Relaxed structures: MoSeTe

Biaxial strain was applied to MoSeTe in the (0001) plane. Positive strain is tensile. Indices refer to the conventional cell of the ordered crystal (P-6m2). The atoms and the rest of the lattice relaxed, so that the only stress is the imposed one.

MoSeTe (P-6m2), relaxed in rev-vdW-DF2 (Quantum ESPRESSO):
{"group": "P-6m2", "cell": {"a": 3.423, "c": 27.204}, "sites": [["Mo", "1c", "1/3", "2/3", 0], ["Mo", "1d", "1/3", "2/3", 0.5], ["Mo", "2g", 0, 0, 0.2354], ["Se", "2g", 0, 0, 0.0601], ["Se", "2h", "1/3", "2/3", 0.1759], ["Te", "2g", 0, 0, 0.4314], ["Te", "2h", "1/3", "2/3", 0.3045]]}

MoSeTe (P-6m2), +0.75% biaxial strain in the (0001) plane, relaxed in rev-vdW-DF2 (Quantum ESPRESSO):
{"group": "P-6m2", "cell": {"a": 3.449, "c": 27.114}, "sites": [["Mo", "1c", "1/3", "2/3", 0], ["Mo", "1d", "1/3", "2/3", 0.5], ["Mo", "2g", 0, 0, 0.2355], ["Se", "2g", 0, 0, 0.06], ["Se", "2h", "1/3", "2/3", 0.1762], ["Te", "2g", 0, 0, 0.4315], ["Te", "2h", "1/3", "2/3", 0.3045]]}

MoSeTe (P-6m2), +1.5% biaxial strain in the (0001) plane, relaxed in rev-vdW-DF2 (Quantum ESPRESSO):
{"group": "P-6m2", "cell": {"a": 3.475, "c": 27.012}, "sites": [["Mo", "1c", "1/3", "2/3", 0], ["Mo", "1d", "1/3", "2/3", 0.5], ["Mo", "2g", 0, 0, 0.2355], ["Se", "2g", 0, 0, 0.0599], ["Se", "2h", "1/3", "2/3", 0.1762], ["Te", "2g", 0, 0, 0.4317], ["Te", "2h", "1/3", "2/3", 0.3043]]}

MoSeTe (P-6m2), +2.25% biaxial strain in the (0001) plane, relaxed in rev-vdW-DF2 (Quantum ESPRESSO):
{"group": "P-6m2", "cell": {"a": 3.5, "c": 26.916}, "sites": [["Mo", "1c", "1/3", "2/3", 0], ["Mo", "1d", "1/3", "2/3", 0.5], ["Mo", "2g", 0, 0, 0.2355], ["Se", "2g", 0, 0, 0.0599], ["Se", "2h", "1/3", "2/3", 0.1764], ["Te", "2g", 0, 0, 0.4318], ["Te", "2h", "1/3", "2/3", 0.3042]]}

MoSeTe (P-6m2), +2.25% biaxial strain in the (0001) plane, other dimensions held, relaxed in rev-vdW-DF2 (Quantum ESPRESSO):
{"group": "P-6m2", "cell": {"a": 3.5, "c": 27.218}, "sites": [["Mo", "1c", "1/3", "2/3", 0], ["Mo", "1d", "1/3", "2/3", 0.5], ["Mo", "2g", 0, 0, 0.2355], ["Se", "2g", 0, 0, 0.0593], ["Se", "2h", "1/3", "2/3", 0.1769], ["Te", "2g", 0, 0, 0.4325], ["Te", "2h", "1/3", "2/3", 0.3035]]}
